Relaxed structures: HfTi2Cr2N5

The Cr and Hf atoms of HfTi2Cr2N5 were arranged in different patterns on the sites that they share. All patterns used one cell of 20 atoms with 6 of these sites, and the atoms and the lattice relaxed.

HfTi2Cr2N5 (R-3m), spin-polarized, not the ground state, relaxed in PBEsol:
{"group": "R-3m", "cell": {"a": 3.035, "c": 35.193}, "sites": [["Cr", "6c", 0, 0, 0.0977], ["Hf", "3b", 0, 0, 0.5], ["N", "3a", 0, 0, 0], ["N", "6c", 0, 0, 0.2036], ["N", "6c", 0, 0, 0.401], ["Ti", "6c", 0, 0, 0.2987]]}

HfTi2Cr2N5 (R3m), R3m order with 30% unlike pairs, spin-polarized, not the ground state, relaxed in PBEsol:
{"group": "R3m", "cell": {"a": 3.029, "c": 70.86}, "sites": [["Cr", "3a", 0, 0, 0.0479], ["Cr", "3a", 0, 0, 0.2522], ["Cr", "3a", 0, 0, 0.45], ["Cr", "3a", 0, 0, 0.952], ["Hf", "3a", 0, 0, 0.5517], ["Hf", "3a", 0, 0, 0.7493], ["N", "3a", 0, 0, 0.101], ["N", "3a", 0, 0, 0.1995], ["N", "3a", 0, 0, 0.2995], ["N", "3a", 0, 0, 0.3976], ["N", "3a", 0, 0, 0.4987], ["N", "3a", 0, 0, 0.6016], ["N", "3a", 0, 0, 0.7], ["N", "3a", 0, 0, 0.7986], ["N", "3a", 0, 0, 0.9036], ["N", "3a", 0, 0, 0.9999], ["Ti", "3a", 0, 0, 0.1486], ["Ti", "3a", 0, 0, 0.3506], ["Ti", "3a", 0, 0, 0.6489], ["Ti", "3a", 0, 0, 0.8489]]}

HfTi2Cr2N5 (R3m), R3m order with 30% unlike pairs, spin-polarized, not the ground state, relaxed in r2SCAN (doubtful):
{"group": "R3m", "cell": {"a": 3.045, "c": 72.729}, "sites": [["Cr", "3a", 0, 0, 0.0489], ["Cr", "3a", 0, 0, 0.2517], ["Cr", "3a", 0, 0, 0.4505], ["Cr", "3a", 0, 0, 0.9511], ["Hf", "3a", 0, 0, 0.5507], ["Hf", "3a", 0, 0, 0.7496], ["N", "3a", 0, 0, 0.101], ["N", "3a", 0, 0, 0.1993], ["N", "3a", 0, 0, 0.2999], ["N", "3a", 0, 0, 0.3983], ["N", "3a", 0, 0, 0.4989], ["N", "3a", 0, 0, 0.601], ["N", "3a", 0, 0, 0.7001], ["N", "3a", 0, 0, 0.799], ["N", "3a", 0, 0, 0.9022], ["N", "3a", 0, 0, 0.9999], ["Ti", "3a", 0, 0, 0.1495], ["Ti", "3a", 0, 0, 0.3493], ["Ti", "3a", 0, 0, 0.6504], ["Ti", "3a", 0, 0, 0.8488]]}

HfTi2Cr2N5 (R3m), R3m order with 20% unlike pairs, spin-polarized, relaxed in PBEsol:
{"group": "R3m", "cell": {"a": 3.02, "c": 35.785}, "sites": [["Cr", "3a", 0, 0, 0.0984], ["Cr", "3a", 0, 0, 0.4973], ["Hf", "3a", 0, 0, 0.8978], ["N", "3a", 0, 0, 0.0029], ["N", "3a", 0, 0, 0.1942], ["N", "3a", 0, 0, 0.403], ["N", "3a", 0, 0, 0.602], ["N", "3a", 0, 0, 0.7985], ["Ti", "3a", 0, 0, 0.3026], ["Ti", "3a", 0, 0, 0.7032]]}

HfTi2Cr2N5 (R3m), R3m order with 20% unlike pairs, spin-polarized, relaxed in r2SCAN:
{"group": "R3m", "cell": {"a": 3.043, "c": 36.477}, "sites": [["Cr", "3a", 0, 0, 0.5026], ["Cr", "3a", 0, 0, 0.9014], ["Hf", "3a", 0, 0, 0.1009], ["N", "3a", 0, 0, 0.201], ["N", "3a", 0, 0, 0.3981], ["N", "3a", 0, 0, 0.5983], ["N", "3a", 0, 0, 0.8039], ["N", "3a", 0, 0, 0.9977], ["Ti", "3a", 0, 0, 0.2986], ["Ti", "3a", 0, 0, 0.6974]]}

HfTi2Cr2N5 (R3m), R3m order with 10% unlike pairs, spin-polarized, not the ground state, relaxed in PBEsol:
{"group": "R3m", "cell": {"a": 3.014, "c": 71.543}, "sites": [["Cr", "3a", 0, 0, 0.0503], ["Cr", "3a", 0, 0, 0.4479], ["Cr", "3a", 0, 0, 0.749], ["Cr", "3a", 0, 0, 0.9545], ["Hf", "3a", 0, 0, 0.2533], ["Hf", "3a", 0, 0, 0.5486], ["N", "3a", 0, 0, 0.0024], ["N", "3a", 0, 0, 0.0981], ["N", "3a", 0, 0, 0.1963], ["N", "3a", 0, 0, 0.3024], ["N", "3a", 0, 0, 0.4], ["N", "3a", 0, 0, 0.4959], ["N", "3a", 0, 0, 0.6051], ["N", "3a", 0, 0, 0.7024], ["N", "3a", 0, 0, 0.7959], ["N", "3a", 0, 0, 0.9011], ["Ti", "3a", 0, 0, 0.1455], ["Ti", "3a", 0, 0, 0.3532], ["Ti", "3a", 0, 0, 0.6518], ["Ti", "3a", 0, 0, 0.8462]]}

HfTi2Cr2N5 (R3m), R3m order with 10% unlike pairs, spin-polarized, not the ground state, relaxed in r2SCAN (doubtful):
{"group": "R3m", "cell": {"a": 3.031, "c": 73.531}, "sites": [["Cr", "3a", 0, 0, 0.0504], ["Cr", "3a", 0, 0, 0.4486], ["Cr", "3a", 0, 0, 0.7495], ["Cr", "3a", 0, 0, 0.9532], ["Hf", "3a", 0, 0, 0.2523], ["Hf", "3a", 0, 0, 0.5485], ["N", "3a", 0, 0, 0.0017], ["N", "3a", 0, 0, 0.0991], ["N", "3a", 0, 0, 0.1968], ["N", "3a", 0, 0, 0.3019], ["N", "3a", 0, 0, 0.3999], ["N", "3a", 0, 0, 0.4969], ["N", "3a", 0, 0, 0.6039], ["N", "3a", 0, 0, 0.7013], ["N", "3a", 0, 0, 0.7975], ["N", "3a", 0, 0, 0.9006], ["Ti", "3a", 0, 0, 0.1473], ["Ti", "3a", 0, 0, 0.3513], ["Ti", "3a", 0, 0, 0.6524], ["Ti", "3a", 0, 0, 0.8467]]}
